Relaxed structures from a DFT study of Er on Hf's site in HfO2 (P42/nmc)

They can include metastable forms and reference structures, such as a clean host or a free molecule. Learned potentials proposed many of the starting structures, and made any amorphous part.

A periodic cell (ErHf19O40, charge -1), relaxed in r2SCAN:
60
Lattice="3.5764 7.1528 -5.2019 3.5764 7.1528 5.2019 7.1528 -3.5764 -5.2019" pbc="T T T"
O 9.818 2.573 -8.105
O 8.096 4.51 -7.514
Hf 6.288 4.477 -6.479
Hf 9.851 4.48 -6.483
O 6.304 2.661 -5.515
O 9.795 2.698 -5.513
O 6.299 6.283 -5.475
O 9.795 6.269 -5.523
O 13.454 9.789 -5.495
O 8.057 8.068 -4.958
O 8.076 0.886 -4.897
O 4.59 4.467 -4.888
O 8.014 4.475 -4.896
O 11.519 8.062 -4.904
Hf 8.05 -0.926 -3.918
Hf 4.444 2.676 -3.891
Hf 8.048 2.68 -3.901
Hf 4.457 6.259 -3.904
Hf 8.045 6.288 -3.917
Hf 11.63 6.268 -3.901
Hf 8.062 9.827 -3.902
Hf 11.625 9.834 -3.907
O 6.261 -0.767 -2.922
O 6.253 2.646 -2.91
O 2.664 2.692 -2.852
O 9.845 2.717 -2.911
O 9.834 6.135 -2.921
O 6.256 6.213 -2.886
O 6.267 9.879 -2.887
O 9.857 9.943 -2.903
O 8.157 8.044 -2.424
O 4.364 8.051 -2.419
O 4.446 0.932 -2.332
O 8.071 0.94 -2.291
O 4.462 4.43 -2.286
O 8.03 4.422 -2.292
O 11.581 8.004 -2.313
O 8.062 11.665 -2.287
Hf 2.685 0.892 -1.302
Hf 6.254 0.917 -1.331
Hf 9.847 4.443 -1.33
Hf 2.663 4.46 -1.278
Hf 6.25 4.483 -1.321
Er 6.26 8.046 -1.304
Hf 9.827 8.031 -1.283
Hf 6.276 11.606 -1.32
O 2.646 2.655 -0.275
O 6.226 2.725 -0.292
O 9.883 6.244 -0.319
O 6.261 6.15 -0.182
O 6.262 9.938 -0.182
O 0.886 0.869 0.25
O 4.351 4.469 0.315
O 8.155 4.452 0.297
O 4.428 8.049 0.284
O 8.091 8.039 0.281
Hf 8.042 6.245 1.3
Hf 4.501 6.258 1.313
O 6.283 6.249 2.351
O 4.5 8.012 2.874

A periodic cell (ErHf19O40, charge +1), relaxed in r2SCAN:
60
Lattice="3.5764 7.1528 -5.2019 3.5764 7.1528 5.2019 7.1528 -3.5764 -5.2019" pbc="T T T"
O 9.911 2.904 -8.072
O 7.91 4.486 -7.637
Hf 6.152 4.458 -6.536
Hf 9.523 4.516 -6.469
O 6.314 2.664 -5.564
O 9.765 2.717 -5.457
O 6.202 6.238 -5.501
O 9.717 6.32 -5.48
O 13.496 9.77 -5.501
O 8.06 0.946 -4.999
O 4.558 4.382 -4.989
O 8 4.505 -4.984
O 7.957 8.08 -5.009
O 11.57 8.112 -4.985
Hf 8.039 -0.816 -4.005
Hf 8.032 2.715 -3.952
Hf 4.496 6.143 -3.999
Hf 4.468 2.63 -3.925
Hf 8.093 6.323 -3.911
Hf 11.714 6.403 -3.874
Hf 8.027 9.8 -3.929
Hf 11.679 9.906 -3.918
O 9.844 9.903 -2.967
O 6.326 -1.142 -2.903
O 6.247 2.687 -2.923
O 9.778 2.703 -2.88
O 9.913 6.201 -2.924
O 6.221 6.337 -2.88
O 6.208 9.751 -2.874
O 2.728 2.621 -2.838
O 8.264 8.03 -2.51
O 4.503 0.789 -2.379
O 7.993 0.857 -2.397
O 4.452 4.511 -2.385
O 8.027 4.538 -2.379
O 11.721 8.086 -2.422
O 7.961 11.621 -2.382
Hf 6.245 4.512 -1.362
Hf 9.945 8.036 -1.355
Hf 2.699 0.878 -1.306
Hf 6.245 0.946 -1.305
Hf 2.734 4.507 -1.255
Hf 9.821 4.451 -1.341
Er 6.532 8.019 -1.282
Hf 6.167 11.577 -1.328
O 4.401 8.064 -1.101
O 9.975 6.258 -0.35
O 2.605 2.701 -0.303
O 6.207 2.738 -0.333
O 6.3 6.129 -0.152
O 6.242 9.918 -0.16
O 4.356 4.458 0.245
O 8.199 4.456 0.205
O 8.171 8.008 0.245
O 4.438 8.06 0.384
O 0.944 0.874 0.47
Hf 8.021 6.206 1.305
Hf 4.447 6.155 1.361
O 6.228 6.244 2.346
O 4.483 7.987 2.9

A periodic cell (ErHf19O40, atomic moments summing to 0.9 μB), relaxed in r2SCAN:
60
Lattice="3.5764 7.1528 -5.2019 3.5764 7.1528 5.2019 7.1528 -3.5764 -5.2019" pbc="T T T"
O 9.803 2.548 -8.092
O 8.079 4.497 -7.553
Hf 6.27 4.497 -6.497
Hf 9.788 4.525 -6.471
O 6.352 2.673 -5.555
O 9.782 2.732 -5.524
O 6.217 6.302 -5.457
O 9.834 6.309 -5.504
O 13.528 9.802 -5.487
O 8.031 8.076 -4.992
O 11.554 8.104 -4.955
O 8.097 0.951 -4.95
O 4.599 4.394 -4.941
O 8.023 4.537 -4.949
O 4.439 8.033 -4.535
Hf 8.07 -0.752 -3.874
Hf 4.422 2.625 -3.903
Hf 8.037 2.754 -3.944
Hf 4.459 6.095 -3.874
Hf 8.039 6.32 -3.906
Hf 11.623 6.322 -3.941
Hf 8.059 9.84 -3.925
Hf 11.628 9.851 -3.906
O 6.258 -0.804 -2.896
O 2.647 2.614 -2.866
O 6.25 2.638 -2.937
O 9.816 2.724 -2.919
O 9.841 6.088 -2.928
O 6.257 6.193 -2.866
O 6.296 9.89 -2.87
O 9.844 9.947 -2.927
O 8.177 8.02 -2.452
O 4.486 0.925 -2.373
O 11.576 7.985 -2.364
O 8.076 0.901 -2.339
O 4.435 4.423 -2.331
O 7.992 4.411 -2.339
O 4.371 8.033 -2.349
O 8.064 11.699 -2.324
Hf 2.764 0.9 -1.325
Hf 6.277 0.94 -1.347
Hf 9.763 4.442 -1.345
Hf 2.629 4.492 -1.273
Hf 6.219 4.488 -1.334
Er 6.3 8.036 -1.287
Hf 9.842 8.029 -1.295
Hf 6.286 11.622 -1.325
O 2.569 2.648 -0.277
O 6.212 2.732 -0.31
O 9.949 6.238 -0.314
O 6.261 6.131 -0.175
O 6.257 9.944 -0.19
O 8.117 8.02 0.243
O 8.18 4.447 0.257
O 4.322 4.475 0.284
O 4.441 8.055 0.343
Hf 8.056 6.23 1.283
Hf 4.496 6.254 1.338
O 6.307 6.271 2.346
O 4.486 7.916 3.104

A periodic cell (ErHf19O40, charge +1), relaxed in r2SCAN:
60
Lattice="3.5764 7.1528 -5.2019 3.5764 7.1528 5.2019 7.1528 -3.5764 -5.2019" pbc="T T T"
O 9.675 2.585 -7.988
O 8.039 4.454 -7.5
Hf 6.243 4.354 -6.494
Hf 9.837 4.407 -6.493
O 9.804 6.203 -5.462
O 6.252 6.28 -5.52
O 6.278 2.591 -5.444
O 9.86 2.663 -5.417
O 13.398 9.765 -5.425
O 8.084 8.012 -5.016
O 8.103 0.841 -4.876
O 4.572 4.444 -4.905
O 8.016 4.418 -4.912
O 11.536 7.997 -4.866
O 6.255 6.353 -4.032
Hf 8.051 -0.976 -3.903
Hf 4.587 2.635 -3.928
Hf 8.061 2.62 -3.907
Hf 4.173 6.239 -3.92
Hf 8.337 6.208 -3.931
Hf 7.974 9.729 -3.903
Hf 11.504 9.775 -3.851
Hf 11.79 6.239 -3.816
O 6.301 -0.923 -2.835
O 2.846 2.756 -2.761
O 6.304 2.754 -2.807
O 9.794 2.888 -2.843
O 9.991 6.158 -2.808
O 6.242 9.829 -2.806
O 9.748 9.868 -2.8
O 8.1 7.872 -2.451
O 4.547 0.895 -2.386
O 4.414 7.847 -2.414
O 8.075 0.951 -2.284
O 4.586 4.788 -2.252
O 7.939 4.824 -2.254
O 11.614 7.986 -2.258
O 8.008 11.726 -2.279
Hf 2.799 0.973 -1.358
Hf 6.294 0.844 -1.279
Hf 9.87 4.47 -1.304
Hf 9.805 7.95 -1.293
Hf 6.257 11.581 -1.264
Hf 6.277 4.392 -1.162
Hf 2.729 4.481 -1.238
Er 6.25 8.07 -1.206
O 2.685 2.632 -0.207
O 6.252 2.624 -0.196
O 6.247 6.15 -0.153
O 9.794 6.241 -0.227
O 6.288 9.924 -0.107
O 0.756 0.874 0.231
O 4.417 4.401 0.341
O 8.077 4.383 0.314
O 8.083 8.019 0.279
O 4.458 8.057 0.324
Hf 4.506 6.25 1.345
Hf 8.055 6.193 1.318
O 6.297 6.253 2.428
O 4.582 8.069 2.895

A periodic cell (ErHf47O96, charge -1), relaxed in r2SCAN:
144
Lattice="0 -7.1528 10.4038 7.1528 -10.7293 0 7.1528 10.7293 0" pbc="T T T"
O 0.902 0.894 0.242
O 4.465 0.892 0.241
O 4.468 -6.252 0.287
O 8.036 -6.266 0.3
O 4.479 -2.675 0.294
O 8.056 -2.689 0.297
O 11.615 -2.689 0.297
O 8.058 0.894 0.299
O 11.613 0.894 0.299
O 4.482 4.463 0.3
O 8.051 4.479 0.287
O 8.043 8.056 0.294
Hf 8.036 -8.07 1.303
Hf 4.47 -4.462 1.302
Hf 8.053 -4.479 1.312
Hf 11.62 -4.479 1.313
Hf 0.885 -0.874 1.3
Hf 4.483 -0.876 1.3
Hf 8.059 -0.901 1.302
Hf 11.613 -0.901 1.301
Hf 4.482 2.658 1.302
Hf 8.055 2.694 1.293
Hf 11.617 2.693 1.294
Hf 8.049 6.268 1.302
O 6.241 -7.96 2.296
O 9.836 -8.005 2.302
O 2.683 -4.465 2.297
O 6.258 -4.471 2.301
O 9.836 -4.475 2.319
O 6.277 -0.981 2.295
O 13.396 -0.979 2.293
O 2.684 -0.936 2.298
O 9.836 -0.892 2.325
O 9.836 2.68 2.307
O 6.278 2.767 2.295
O 6.261 6.259 2.3
O 7.938 -9.835 2.787
O 4.581 0.894 2.787
O 4.453 -6.229 2.889
O 8.048 -6.236 2.91
O 0.897 -2.701 2.906
O 4.471 -2.705 2.906
O 8.066 -2.714 2.902
O 11.606 -2.713 2.901
O 8.041 0.892 2.888
O 11.631 0.893 2.888
O 4.47 4.491 2.909
O 8.066 4.499 2.888
Hf 6.25 -9.837 3.902
Hf 6.25 -6.259 3.896
Hf 9.835 -6.269 3.9
Hf 2.683 -6.24 3.904
Hf 2.684 -2.671 3.896
Hf 6.264 -2.683 3.9
Hf 9.836 -2.705 3.918
Hf 13.408 -2.684 3.898
Er 2.684 0.894 3.897
Hf 6.269 0.894 3.902
Hf 9.836 0.89 3.911
Hf 6.268 4.471 3.896
O 6.204 -11.619 4.896
O 6.205 -8.053 4.895
O 6.258 -4.472 4.904
O 9.837 -4.502 4.932
O 13.414 -4.471 4.903
O 2.681 -4.442 4.917
O 6.312 -0.889 4.898
O 9.838 -0.909 4.905
O 6.317 2.677 4.894
O 9.834 2.696 4.894
O 9.836 -7.954 5.021
O 2.683 -0.989 5.019
O 4.423 -9.837 5.502
O 7.987 -9.835 5.497
O 7.964 -6.26 5.508
O 11.711 -6.26 5.507
O 4.455 -6.247 5.485
O 0.809 -2.68 5.506
O 4.554 -2.68 5.506
O 8.063 -2.696 5.502
O 11.611 -2.695 5.501
O 4.532 0.894 5.498
O 8.096 0.891 5.502
O 8.06 4.482 5.484
Hf 8.066 -11.625 6.507
Hf 4.473 -8.04 6.488
Hf 8.07 -8.047 6.506
Hf 11.603 -8.046 6.506
Hf 0.888 -4.466 6.497
Hf 4.477 -4.466 6.498
Hf 8.044 -4.478 6.507
Hf 11.628 -4.478 6.506
Hf 4.45 -0.895 6.508
Hf 8.048 -0.9 6.498
Hf 11.625 -0.899 6.498
Hf 8.046 2.688 6.488
O 6.259 -11.628 7.505
O 2.684 -8.045 7.501
O 6.259 -8.043 7.501
O 2.682 -4.471 7.503
O 6.258 -4.471 7.515
O 9.836 -4.47 7.513
O 13.413 -4.472 7.515
O 6.259 -0.897 7.504
O 9.836 -0.903 7.51
O 6.261 2.686 7.501
O 9.834 -11.599 7.563
O 9.836 -8.065 7.564
O 8.055 -13.409 8.103
O 4.472 -9.836 8.097
O 8.047 -9.836 8.105
O 0.892 -6.261 8.069
O 4.473 -6.261 8.069
O 8.055 -6.26 8.101
O 11.616 -6.262 8.101
O 4.462 -2.681 8.102
O 8.044 -2.683 8.1
O 11.628 -2.684 8.099
O 4.472 0.896 8.105
O 8.048 0.893 8.097
Hf 6.262 -13.41 9.106
Hf 2.683 -9.828 9.104
Hf 6.257 -9.836 9.102
Hf 9.835 -9.845 9.119
Hf 2.682 -6.258 9.084
Hf 6.253 -6.261 9.088
Hf 9.836 -6.263 9.123
Hf 13.418 -6.261 9.088
Hf 2.683 -2.686 9.123
Hf 6.256 -2.68 9.105
Hf 9.836 -2.674 9.097
Hf 6.262 0.894 9.101
O 6.251 -15.208 10.106
O 6.259 -11.622 10.106
O 9.835 -11.635 10.14
O 9.836 -8.05 10.137
O 2.686 -8.041 10.1
O 6.269 -8.041 10.104
O 13.404 -8.042 10.104
O 2.681 -4.478 10.107
O 6.268 -4.478 10.107
O 9.836 -4.463 10.11
O 6.259 -0.892 10.106
O 9.836 -0.887 10.106

A periodic cell (ErHf47O96, charge +1), relaxed in r2SCAN:
144
Lattice="0 -7.1528 10.4038 7.1528 -10.7293 0 7.1528 10.7293 0" pbc="T T T"
O 4.484 -2.689 0.237
O 0.847 0.903 0.179
O 4.527 0.906 0.174
O 8.02 8.032 0.245
O 4.442 -6.275 0.282
O 8.012 -6.274 0.307
O 8.046 -2.699 0.283
O 11.637 -2.706 0.284
O 8.064 0.871 0.306
O 11.614 0.873 0.307
O 4.497 4.455 0.303
O 8.089 4.452 0.288
O 2.691 -0.839 1.113
Hf 4.442 -4.492 1.242
Hf 0.605 -0.889 1.246
Hf 4.78 -0.884 1.246
Hf 8.056 -8.087 1.252
Hf 8.015 -4.474 1.347
Hf 11.682 -4.477 1.347
Hf 8.149 -0.925 1.266
Hf 11.548 -0.926 1.26
Hf 4.492 2.645 1.256
Hf 8.053 2.663 1.331
Hf 11.65 2.665 1.33
Hf 8.098 6.235 1.25
O 6.316 -8.028 2.321
O 9.847 -7.944 2.312
O 9.85 -4.51 2.284
O 2.698 -4.372 2.335
O 6.167 -4.278 2.286
O 6.233 2.702 2.318
O 9.85 2.767 2.323
O 6.373 6.438 2.295
O 6.45 -0.926 2.358
O 9.85 -0.889 2.372
O 13.243 -0.934 2.359
O 8.014 -9.985 2.746
O 4.531 0.753 2.745
O 4.491 -6.228 2.87
O 8.004 -6.117 2.922
O 8.09 -2.772 2.913
O 11.607 -2.779 2.916
O 1.013 -2.337 2.886
O 4.377 -2.324 2.888
O 8.082 1 2.912
O 11.62 0.999 2.91
O 8.058 4.502 2.879
O 4.541 4.6 2.916
Hf 9.851 -6.191 3.818
Hf 6.285 -9.839 3.883
Hf 2.7 -6.309 3.885
Hf 6.237 -2.662 3.873
Hf 9.847 -2.71 3.929
Hf 13.457 -2.667 3.869
Hf 6.265 0.897 3.883
Hf 6.243 -6.275 3.962
Hf 2.694 -2.738 4.005
Hf 9.853 0.878 3.954
Er 2.697 1.036 3.959
Hf 6.304 4.46 3.963
O 6.303 -11.613 4.921
O 6.214 -8.077 4.916
O 2.698 -4.526 4.942
O 6.165 -4.439 4.89
O 13.52 -4.438 4.902
O 2.69 -0.918 4.904
O 6.244 -0.876 4.92
O 9.836 -0.933 4.937
O 6.316 2.659 4.916
O 9.849 -7.825 5.037
O 9.839 -4.497 4.961
O 9.851 2.677 4.953
O 4.448 -9.865 5.495
O 8.032 -9.776 5.48
O 4.495 -6.289 5.475
O 7.881 -6.225 5.529
O 11.805 -6.22 5.523
O 0.94 -2.693 5.483
O 4.461 -2.686 5.483
O 8.014 -2.694 5.492
O 11.675 -2.692 5.487
O 8.09 0.874 5.498
O 4.51 0.952 5.482
O 8.051 4.441 5.481
Hf 8.093 -11.594 6.442
Hf 4.481 -0.86 6.449
Hf 4.502 -8.072 6.503
Hf 8.084 -8.001 6.527
Hf 11.637 -7.999 6.526
Hf 0.902 -4.492 6.483
Hf 4.519 -4.492 6.475
Hf 8.076 -4.457 6.514
Hf 11.654 -4.454 6.516
Hf 8.057 -0.905 6.505
Hf 11.673 -0.91 6.509
Hf 8.068 2.661 6.509
O 6.313 -11.626 7.509
O 9.861 -11.614 7.508
O 6.279 -8.04 7.534
O 2.71 -4.528 7.508
O 6.293 -4.476 7.522
O 13.429 -4.482 7.525
O 9.861 -4.44 7.543
O 6.258 -0.891 7.511
O 9.864 -0.849 7.526
O 6.29 2.695 7.535
O 2.708 -8.061 7.581
O 9.859 -8.062 7.572
O 0.911 -6.243 8.036
O 4.509 -6.242 8.03
O 8.087 -13.45 8.088
O 4.516 -9.86 8.065
O 8.076 -9.839 8.083
O 8.091 -6.265 8.107
O 11.627 -6.268 8.103
O 4.483 -2.715 8.085
O 8.071 -2.661 8.094
O 11.651 -2.664 8.092
O 4.494 0.891 8.086
O 8.06 0.865 8.071
Hf 2.72 -9.956 9.031
Hf 2.712 -6.134 8.989
Hf 6.308 -13.427 9.098
Hf 6.297 -9.88 9.088
Hf 9.864 -9.873 9.081
Hf 9.863 -6.285 9.128
Hf 13.447 -6.25 9.075
Hf 6.273 -6.247 9.079
Hf 9.863 -2.758 9.114
Hf 2.713 -2.651 9.099
Hf 6.266 -2.701 9.092
Hf 6.283 0.84 9.092
O 2.679 -8.03 10.035
O 6.222 -15.207 10.115
O 6.262 -11.65 10.108
O 9.837 -11.637 10.111
O 6.281 -8.059 10.133
O 13.401 -8.058 10.134
O 2.684 -4.457 10.117
O 6.306 -4.475 10.115
O 9.843 -4.508 10.139
O 6.272 -0.932 10.111
O 9.843 -0.929 10.118
O 9.847 -8.079 10.154

A periodic cell (ErHf47O96, atomic moments summing to 0.9 μB), relaxed in r2SCAN:
144
Lattice="0 -7.1528 10.4038 7.1528 -10.7293 0 7.1528 10.7293 0" pbc="T T T"
O 4.434 0.887 0.237
O 4.527 -6.284 0.298
O 8.053 -6.189 0.286
O 4.447 -2.666 0.297
O 8.078 -2.673 0.278
O 11.668 -2.691 0.307
O 8.073 0.881 0.29
O 11.698 0.879 0.3
O 4.446 4.425 0.305
O 8.078 4.438 0.307
O 8.073 7.947 0.29
O 8.014 -9.853 0.641
Hf 8.056 -7.923 1.345
Hf 4.479 -4.473 1.3
Hf 11.632 -4.496 1.314
Hf 8.069 -4.423 1.327
Hf 4.497 -0.883 1.311
Hf 8.074 -0.903 1.316
Hf 11.628 -0.917 1.32
Hf 4.505 2.647 1.33
Hf 8.069 2.662 1.321
Hf 11.631 2.677 1.317
Hf 8.06 6.19 1.339
Hf 0.902 -1.051 1.35
O 6.243 -7.993 2.334
O 9.87 -8.005 2.334
O 2.691 -4.485 2.318
O 6.28 -4.504 2.308
O 9.845 -4.51 2.327
O 2.719 -0.973 2.335
O 6.291 -1.013 2.297
O 13.395 -0.994 2.334
O 9.848 -0.915 2.333
O 6.296 2.74 2.321
O 9.846 2.654 2.326
O 6.278 6.245 2.324
O 4.614 0.871 2.785
O 7.955 -9.859 2.852
O 8.062 -6.3 2.902
O 4.457 -6.249 2.898
O 0.908 -2.679 2.91
O 4.492 -2.746 2.909
O 8.083 -2.735 2.896
O 11.614 -2.74 2.906
O 8.046 0.865 2.887
O 11.621 0.874 2.889
O 4.5 4.479 2.918
O 8.076 4.482 2.948
Hf 6.207 -9.842 3.935
Hf 6.257 -6.268 3.904
Hf 9.862 -6.285 3.911
Hf 2.709 -6.24 3.946
Hf 2.713 -2.673 3.909
Hf 6.279 -2.692 3.906
Hf 9.851 -2.713 3.933
Hf 13.408 -2.687 3.92
Er 2.736 0.881 3.908
Hf 6.284 0.894 3.935
Hf 9.832 0.888 3.926
Hf 6.271 4.469 3.94
O 6.203 -11.628 4.921
O 6.217 -8.055 4.92
O 6.278 -4.481 4.913
O 9.847 -4.51 4.939
O 13.428 -4.475 4.933
O 2.685 -4.443 4.944
O 6.324 -0.9 4.905
O 9.853 -0.912 4.919
O 6.322 2.671 4.929
O 9.851 2.683 4.92
O 9.855 -7.971 5.036
O 2.702 -0.995 5.041
O 4.461 -9.842 5.499
O 7.995 -9.848 5.477
O 7.991 -6.27 5.501
O 11.705 -6.268 5.511
O 4.466 -6.25 5.486
O 0.823 -2.683 5.512
O 4.561 -2.687 5.506
O 8.081 -2.7 5.504
O 11.622 -2.705 5.506
O 4.546 0.884 5.505
O 8.103 0.888 5.511
O 8.072 4.474 5.614
Hf 8.082 -11.626 6.517
Hf 8.083 -8.059 6.495
Hf 11.616 -8.054 6.524
Hf 4.492 -8.045 6.498
Hf 4.494 -4.468 6.506
Hf 8.061 -4.487 6.499
Hf 11.644 -4.485 6.519
Hf 0.898 -4.437 6.544
Hf 4.463 -0.904 6.523
Hf 8.062 -0.912 6.51
Hf 11.64 -0.908 6.509
Hf 8.056 2.659 6.551
O 6.273 -11.642 7.519
O 6.283 -8.072 7.512
O 2.712 -8.022 7.529
O 2.707 -4.523 7.531
O 6.28 -4.469 7.525
O 9.845 -4.474 7.525
O 13.418 -4.521 7.544
O 6.274 -0.908 7.52
O 9.849 -0.914 7.523
O 6.26 2.695 7.536
O 9.848 -11.621 7.577
O 9.839 -8.087 7.572
O 8.069 -13.442 8.103
O 8.061 -9.863 8.092
O 4.474 -9.842 8.096
O 4.529 -6.276 8.058
O 8.071 -6.273 8.092
O 11.601 -6.279 8.098
O 4.468 -2.705 8.106
O 8.06 -2.69 8.113
O 11.649 -2.705 8.102
O 4.489 0.884 8.11
O 8.062 0.898 8.103
O 0.903 -6.294 8.328
Hf 6.274 -13.406 9.129
Hf 2.696 -9.853 9.131
Hf 6.263 -9.831 9.087
Hf 9.851 -9.843 9.116
Hf 2.78 -6.271 9.093
Hf 6.293 -6.271 9.094
Hf 9.832 -6.275 9.123
Hf 13.353 -6.277 9.137
Hf 2.692 -2.692 9.147
Hf 6.263 -2.709 9.102
Hf 9.859 -2.705 9.1
Hf 6.271 0.864 9.123
O 6.346 -15.207 10.134
O 6.239 -11.6 10.112
O 9.884 -11.621 10.145
O 13.498 -8.076 10.137
O 2.608 -8.046 10.133
O 6.265 -8.043 10.114
O 9.88 -8.049 10.147
O 2.586 -4.499 10.134
O 6.269 -4.498 10.127
O 9.881 -4.492 10.129
O 6.241 -0.939 10.122
O 9.901 -0.93 10.116

A periodic cell (ErHf19O40, charge +1), relaxed in HSE06:
60
Lattice="3.5764 7.1528 -5.2019 3.5764 7.1528 5.2019 7.1528 -3.5764 -5.2019" pbc="T T T"
O 9.678 2.588 -7.967
O 8.039 4.457 -7.521
Hf 6.242 4.36 -6.496
Hf 9.839 4.41 -6.492
O 6.254 6.283 -5.482
O 6.285 2.598 -5.425
O 9.86 2.663 -5.398
O 9.816 6.203 -5.444
O 13.386 9.762 -5.408
O 8.083 8.011 -5.034
O 8.103 0.842 -4.897
O 4.572 4.447 -4.925
O 8.021 4.422 -4.933
O 11.531 7.998 -4.884
O 6.257 6.357 -4.048
Hf 8.044 -0.981 -3.905
Hf 4.582 2.636 -3.93
Hf 8.061 2.619 -3.907
Hf 4.168 6.237 -3.914
Hf 8.343 6.213 -3.925
Hf 7.978 9.729 -3.903
Hf 11.786 6.239 -3.817
Hf 11.508 9.773 -3.85
O 6.299 -0.92 -2.812
O 6.302 2.753 -2.789
O 9.792 2.878 -2.823
O 9.988 6.159 -2.787
O 6.242 9.834 -2.797
O 9.752 9.864 -2.781
O 2.843 2.76 -2.744
O 8.1 7.876 -2.467
O 4.543 0.896 -2.402
O 4.416 7.852 -2.432
O 8.076 0.949 -2.303
O 4.59 4.786 -2.266
O 7.934 4.817 -2.27
O 11.613 7.985 -2.277
O 8.009 11.723 -2.301
Hf 2.794 0.967 -1.364
Hf 6.296 0.842 -1.281
Hf 9.865 4.469 -1.3
Hf 9.807 7.956 -1.29
Hf 6.261 11.582 -1.269
Hf 6.276 4.382 -1.16
Hf 2.727 4.478 -1.235
Er 6.251 8.075 -1.206
O 2.678 2.626 -0.189
O 6.246 2.624 -0.175
O 9.802 6.243 -0.206
O 6.25 6.147 -0.134
O 6.289 9.927 -0.09
O 0.762 0.866 0.211
O 4.412 4.399 0.321
O 8.083 4.384 0.297
O 8.091 8.022 0.265
O 4.451 8.055 0.309
Hf 4.505 6.25 1.348
Hf 8.056 6.196 1.321
O 6.299 6.254 2.448
O 4.58 8.066 2.873

A periodic cell (ErHf19O40, net moment 1 μB), relaxed in HSE06:
60
Lattice="3.5764 7.1528 -5.2019 3.5764 7.1528 5.2019 7.1528 -3.5764 -5.2019" pbc="T T T"
O 9.799 2.541 -8.074
O 8.091 4.494 -7.574
Hf 6.272 4.497 -6.502
Hf 9.8 4.523 -6.474
O 6.349 2.673 -5.535
O 9.784 2.734 -5.505
O 9.836 6.306 -5.485
O 13.53 9.799 -5.473
O 6.209 6.302 -5.44
O 8.09 0.953 -4.968
O 4.595 4.391 -4.961
O 8.027 4.54 -4.973
O 8.034 8.077 -5.012
O 11.557 8.105 -4.976
O 4.431 8.033 -4.52
Hf 8.07 -0.745 -3.872
Hf 4.424 2.625 -3.9
Hf 8.037 2.758 -3.947
Hf 4.458 6.086 -3.873
Hf 8.039 6.323 -3.909
Hf 11.623 6.324 -3.934
Hf 8.064 9.842 -3.924
Hf 11.63 9.849 -3.905
O 6.256 -0.796 -2.874
O 6.252 2.64 -2.917
O 9.815 2.72 -2.901
O 9.837 6.09 -2.91
O 6.259 6.185 -2.852
O 6.299 9.898 -2.856
O 9.847 9.945 -2.909
O 2.65 2.619 -2.844
O 8.177 8.023 -2.475
O 4.483 0.926 -2.389
O 8.079 0.902 -2.357
O 7.994 4.412 -2.36
O 4.361 8.031 -2.405
O 11.57 7.986 -2.378
O 4.442 4.421 -2.349
O 8.066 11.699 -2.34
Hf 2.767 0.9 -1.328
Hf 6.278 0.938 -1.348
Hf 9.76 4.443 -1.349
Hf 2.63 4.49 -1.274
Hf 6.225 4.486 -1.333
Er 6.285 8.036 -1.294
Hf 9.839 8.03 -1.296
Hf 6.29 11.621 -1.325
O 2.563 2.645 -0.259
O 6.211 2.732 -0.29
O 9.947 6.242 -0.298
O 6.253 9.948 -0.164
O 6.26 6.124 -0.149
O 8.169 4.443 0.234
O 8.12 8.02 0.231
O 4.321 4.475 0.263
O 4.438 8.056 0.334
Hf 8.062 6.224 1.283
Hf 4.5 6.254 1.346
O 6.315 6.272 2.367
O 4.487 7.92 3.087

A periodic cell (ErHf19O40, charge -1), relaxed in HSE06:
60
Lattice="3.5764 7.1528 -5.2019 3.5764 7.1528 5.2019 7.1528 -3.5764 -5.2019" pbc="T T T"
O 9.817 2.573 -8.085
O 8.096 4.507 -7.533
Hf 6.287 4.476 -6.48
Hf 9.847 4.479 -6.484
O 6.305 2.663 -5.495
O 9.793 2.698 -5.494
O 6.299 6.283 -5.459
O 9.798 6.267 -5.501
O 13.449 9.788 -5.475
O 8.057 8.069 -4.974
O 8.078 0.885 -4.917
O 4.59 4.468 -4.909
O 8.017 4.476 -4.918
O 11.518 8.063 -4.923
Hf 8.048 -0.928 -3.92
Hf 4.442 2.679 -3.888
Hf 8.049 2.68 -3.901
Hf 4.457 6.258 -3.904
Hf 8.049 6.289 -3.919
Hf 11.629 6.27 -3.9
Hf 8.063 9.83 -3.903
Hf 11.625 9.833 -3.905
O 6.261 -0.77 -2.9
O 6.252 2.648 -2.89
O 9.846 2.716 -2.89
O 9.835 6.136 -2.899
O 6.257 6.21 -2.874
O 6.264 9.882 -2.874
O 9.857 9.944 -2.884
O 2.662 2.692 -2.833
O 4.353 8.048 -2.445
O 8.169 8.045 -2.447
O 4.445 0.931 -2.348
O 8.07 0.942 -2.311
O 4.463 4.433 -2.307
O 8.031 4.422 -2.312
O 11.58 8.008 -2.331
O 8.06 11.662 -2.307
Hf 2.685 0.892 -1.302
Hf 6.255 0.917 -1.33
Hf 9.846 4.443 -1.329
Hf 2.661 4.461 -1.279
Hf 6.251 4.478 -1.322
Er 6.261 8.045 -1.304
Hf 9.829 8.034 -1.282
Hf 6.274 11.611 -1.321
O 2.646 2.654 -0.257
O 6.227 2.725 -0.273
O 9.878 6.246 -0.299
O 6.26 6.139 -0.159
O 6.262 9.95 -0.159
O 0.887 0.867 0.23
O 4.352 4.468 0.293
O 8.156 4.45 0.278
O 4.425 8.049 0.27
O 8.096 8.04 0.269
Hf 8.045 6.242 1.301
Hf 4.503 6.255 1.315
O 6.284 6.249 2.369
O 4.501 8.012 2.854
